Sc6InAgZn4 (I4/mmm)

Sc6InAgZn4 was modelled from Y3AgZn2 (P4/mmm) by replacing 50% of the Ag by In in an ordered pattern, then replacing Y by Sc.

Method
We optimised the atoms and lattice with plane-wave r2SCAN, keeping the symmetry. For comparison we relaxed it with PBEsol and the machine-learned potential MACE-MPA-0.

Computing times, on virtual CPUs of a shared AMD EPYC server
Method | k-points | One run
r2SCAN | 7×7×7 | 86 s on 1 CPU
PBEsol | 7×7×7 | 54 s on 1 CPU
r2SCAN+SOC | 7×7×7 | 87 s on 6 CPUs
MACE-MPA-0 | n/a | under 1 s on 1 CPU
One run is the wall time to compute the 12-atom cell from scratch, at fixed geometry with those k-points, plus any analysis of its bands, orbitals and charges, which differs between methods.

The density of states is a broadened average over interpolated bands, and can be 20% or more from the value at the Fermi level itself.

Structure
The crystal is tetragonal (I4/mmm). Its primitive cell in extended XYZ format, in Å:
12
Lattice="-3.3694 3.3694 0 -3.3694 -3.3694 0 3.3694 0 10.2444" pbc="T T T"
Zn -1.685 -1.685 1.595
Zn -1.685 1.685 1.629
Zn -1.685 -1.685 8.649
Zn -1.685 1.685 8.615
Sc 0 0 0
Sc -3.369 0 0
Sc 0 0 3.271
Sc -3.369 0 3.271
Sc 0 0 6.973
Sc -3.369 0 6.973
In -1.685 -1.685 5.122
Ag -1.685 1.685 5.122

Properties
Formation energy (eV/atom): r2SCAN gives −0.427, PBEsol gives −0.393, MACE-MPA-0 gives −0.375
Volume per atom (Å³): r2SCAN gives 19.38, PBEsol gives 18.84, MACE-MPA-0 gives 19.68
Bulk modulus (GPa): PBEsol gives 83, MACE-MPA-0 gives 64
Density of states within 0.4 eV of E_F (states/eV per atom): r2SCAN gives 0.73, PBEsol gives 0.86
Shear modulus (GPa): PBEsol gives 40, MACE-MPA-0 gives 37
Debye temperature from elasticity (K): PBEsol gives 337, MACE-MPA-0 gives 325
Highest phonon at Γ (cm⁻¹): r2SCAN gives 247, PBEsol gives 246, MACE-MPA-0 gives 193

It has no band gap in r2SCAN, and the states at the Fermi level are mainly Sc d.

Stability
At 0 K, r2SCAN finds no imaginary vibration at the zone centre.